Relaxed structures: IrSb2

Films of IrSb2 with (010) faces were cut to different thicknesses. Each has the bulk's composition, and bare surfaces. The in-plane lattice was held at the bulk's, and all atoms relaxed.

IrSb2 (P21/c), relaxed in r2SCAN (VASP):
{"group": "P2_1/c", "cell": {"a": 6.647, "b": 6.593, "c": 6.747, "beta": 114.75}, "sites": [["Ir", "4e", 0.2288, 0.5008, 0.7101], ["Sb", "4e", 0.1555, 0.1374, 0.8227], ["Sb", "4e", 0.3506, 0.634, 0.1222]]}

IrSb2 (P21/c), relaxed in PBEsol (VASP):
{"group": "P2_1/c", "cell": {"a": 6.608, "b": 6.561, "c": 6.717, "beta": 115.16}, "sites": [["Ir", "4e", 0.2277, 0.5014, 0.7074], ["Sb", "4e", 0.1557, 0.1379, 0.82], ["Sb", "4e", 0.3507, 0.6353, 0.1201]]}

The (010) surface of IrSb2 (P21/c), 6.6 Å film, relaxed in r2SCAN (VASP):
12
Lattice="6.747 0.0214 0 -2.8031 6.0283 0 0 0 18.0902" pbc="T T F"
Sb 3.088 2.282 6.527
Sb -1.211 5.048 6.459
Ir 0.841 1.266 7.56
Ir 3.245 4.694 7.596
Sb 5.099 0.99 8.169
Sb 0.77 3.87 8.169
Sb 1.726 0.979 9.921
Sb 4.143 3.88 9.921
Ir 4.214 1.277 10.53
Ir -0.128 4.683 10.494
Sb -0.286 2.271 11.563
Sb 2.162 5.059 11.631

The (010) surface of IrSb2 (P21/c), 6.6 Å film, relaxed in PBEsol (VASP):
12
Lattice="6.7173 0 0 -2.8097 5.981 0 0 0 18.0902" pbc="T T F"
Sb 3.055 2.254 6.529
Sb -1.204 4.998 6.47
Ir 0.819 1.241 7.556
Ir 3.225 4.652 7.596
Sb 5.057 0.973 8.173
Sb 0.77 3.825 8.186
Sb 1.698 0.973 9.917
Sb 4.129 3.825 9.904
Ir 4.178 1.241 10.535
Ir -0.133 4.652 10.494
Sb -0.304 2.254 11.561
Sb 2.154 4.998 11.62

The (010) surface of IrSb2 (P21/c), 9.8 Å film, relaxed in r2SCAN (VASP):
18
Lattice="6.747 0.0214 0 -2.8031 6.0283 0 0 0 21.3707" pbc="T T F"
Sb -1.235 5.066 6.343
Sb 3.021 2.337 6.486
Ir 0.804 1.245 7.538
Ir 3.236 4.747 7.568
Sb 5.039 1.019 8.214
Sb 0.717 3.89 8.189
Sb 1.757 0.921 9.825
Sb 4.139 3.927 9.805
Ir 4.141 1.425 10.682
Ir -0.197 4.625 10.689
Sb 2.187 5.128 11.545
Sb -0.195 2.122 11.566
Sb 3.227 2.159 13.182
Sb -1.095 5.031 13.156
Ir 0.708 1.302 13.803
Ir 3.14 4.805 13.832
Sb 0.923 3.713 14.885
Sb 5.179 0.984 15.028

The (010) surface of IrSb2 (P21/c), 9.8 Å film, relaxed in PBEsol (VASP):
18
Lattice="6.7173 0 0 -2.8097 5.981 0 0 0 21.3707" pbc="T T F"
Sb -1.238 5.025 6.349
Sb 2.97 2.321 6.488
Ir 0.773 1.225 7.541
Ir 3.208 4.715 7.575
Sb 4.987 1.011 8.225
Sb 0.708 3.852 8.206
Sb 1.725 0.911 9.828
Sb 4.122 3.878 9.796
Ir 4.1 1.394 10.688
Ir -0.193 4.587 10.683
Sb 2.183 5.07 11.543
Sb -0.215 2.103 11.575
Sb -1.08 4.97 13.146
Sb 3.2 2.129 13.165
Ir 0.7 1.266 13.795
Ir 3.135 4.756 13.83
Sb 0.938 3.66 14.883
Sb 5.145 0.956 15.022

The (010) surface of IrSb2 (P21/c), 13.1 Å film, relaxed in r2SCAN (VASP):
24
Lattice="6.747 0.0214 0 -2.8031 6.0283 0 0 0 24.6513" pbc="T T F"
Sb -1.205 5.052 6.372
Sb 3.078 2.299 6.495
Ir 0.831 1.254 7.523
Ir 3.252 4.725 7.562
Sb 5.075 1.005 8.217
Sb 0.74 3.893 8.199
Sb 1.764 0.92 9.807
Sb 4.13 3.916 9.815
Ir 4.155 1.394 10.682
Ir -0.193 4.629 10.678
Sb -0.169 2.11 11.562
Sb 2.206 5.102 11.57
Sb 3.204 2.121 13.089
Sb -1.167 5.091 13.081
Ir 0.782 1.384 13.97
Ir 3.18 4.64 13.973
Sb 5.137 0.93 14.844
Sb 0.756 3.905 14.837
Sb 1.702 0.995 16.435
Sb 4.113 3.904 16.452
Ir 4.205 1.264 17.129
Ir -0.121 4.714 17.089
Sb -0.295 2.289 18.156
Sb 2.168 5.063 18.279

The (010) surface of IrSb2 (P21/c), 13.1 Å film, relaxed in PBEsol (VASP):
24
Lattice="6.7173 0 0 -2.8097 5.981 0 0 0 24.6513" pbc="T T F"
Sb -1.203 5.008 6.394
Sb 3.04 2.277 6.515
Ir 0.805 1.233 7.533
Ir 3.231 4.687 7.579
Sb 5.029 0.987 8.238
Sb 0.739 3.852 8.227
Sb 1.734 0.906 9.818
Sb 4.118 3.861 9.815
Ir 4.12 1.355 10.696
Ir -0.185 4.59 10.682
Sb -0.189 2.089 11.578
Sb 2.207 5.042 11.577
Sb 3.17 2.089 13.073
Sb -1.152 5.042 13.074
Ir 0.761 1.355 13.955
Ir 3.174 4.59 13.969
Sb 5.093 0.906 14.834
Sb 0.76 3.861 14.836
Sb 1.67 0.987 16.413
Sb 4.098 3.852 16.424
Ir 4.163 1.233 17.118
Ir -0.128 4.687 17.072
Sb -0.319 2.277 18.136
Sb 2.156 5.008 18.257
